Relaxed structures: VMnRuCo

In VMnRuCo, one Mn atom in 8 was replaced by Cu or W. All runs used one cell of 32 atoms, in which the atoms and the lattice relaxed.

VMnRuCo (F-43m), spin-polarized, relaxed in PBEsol:
{"group": "F-43m", "cell": {"a": 5.812}, "sites": [["Co", "4d", 0.25, 0.25, 0.75], ["Mn", "4b", 0, 0, 0.5], ["Ru", "4c", 0.25, 0.25, 0.25], ["V", "4a", 0, 0, 0]]}

Cu substituting for Mn in VMnRuCo (F-43m), 1 in 8, spin-polarized, relaxed in PBEsol:
{"group": "F-43m", "cell": {"a": 11.607}, "sites": [["Co", "16e", 0.1236, 0.1236, 0.6236], ["Co", "16e", 0.1256, 0.1256, 0.1256], ["Cu", "4d", 0.25, 0.25, 0.75], ["Mn", "4c", 0.25, 0.25, 0.25], ["Mn", "24f", 0, 0, 0.2498], ["Ru", "16e", 0.124, 0.124, 0.876], ["Ru", "16e", 0.1254, 0.1254, 0.3746], ["V", "4a", 0, 0, 0], ["V", "4b", 0, 0, 0.5], ["V", "24g", 0.003, 0.25, 0.75]]}

Cu substituting for Mn in VMnRuCo (F-43m), 1 in 8, spin-polarized, relaxed in r2SCAN:
{"group": "F-43m", "cell": {"a": 11.75}, "sites": [["Co", "16e", 0.1241, 0.1241, 0.6241], ["Co", "16e", 0.1255, 0.1255, 0.1255], ["Cu", "4d", 0.25, 0.25, 0.75], ["Mn", "4c", 0.25, 0.25, 0.25], ["Mn", "24f", 0, 0, 0.2499], ["Ru", "16e", 0.1243, 0.1243, 0.8757], ["Ru", "16e", 0.1253, 0.1253, 0.3747], ["V", "4a", 0, 0, 0], ["V", "4b", 0, 0, 0.5], ["V", "24g", 0.0032, 0.25, 0.75]]}

W substituting for Mn in VMnRuCo (F-43m), 1 in 8, spin-polarized, relaxed in PBEsol:
{"group": "F-43m", "cell": {"a": 11.672}, "sites": [["Co", "16e", 0.1233, 0.1233, 0.6233], ["Co", "16e", 0.124, 0.124, 0.124], ["Mn", "4c", 0.25, 0.25, 0.25], ["Mn", "24f", 0, 0, 0.2486], ["Ru", "16e", 0.1245, 0.1245, 0.3755], ["Ru", "16e", 0.1269, 0.1269, 0.8731], ["V", "4a", 0, 0, 0], ["V", "4b", 0, 0, 0.5], ["V", "24g", 0.0046, 0.25, 0.25], ["W", "4d", 0.25, 0.25, 0.75]]}

W substituting for Mn in VMnRuCo (F-43m), 1 in 8, spin-polarized, relaxed in r2SCAN (doubtful):
{"group": "F-43m", "cell": {"a": 11.822}, "sites": [["Co", "16e", 0.1234, 0.1234, 0.1234], ["Co", "16e", 0.1242, 0.1242, 0.6242], ["Mn", "4c", 0.25, 0.25, 0.25], ["Mn", "24f", 0, 0, 0.2492], ["Ru", "16e", 0.1248, 0.1248, 0.3752], ["Ru", "16e", 0.128, 0.128, 0.872], ["V", "4a", 0, 0, 0], ["V", "4b", 0, 0, 0.5], ["V", "24g", 0.0043, 0.25, 0.25], ["W", "4d", 0.25, 0.25, 0.75]]}
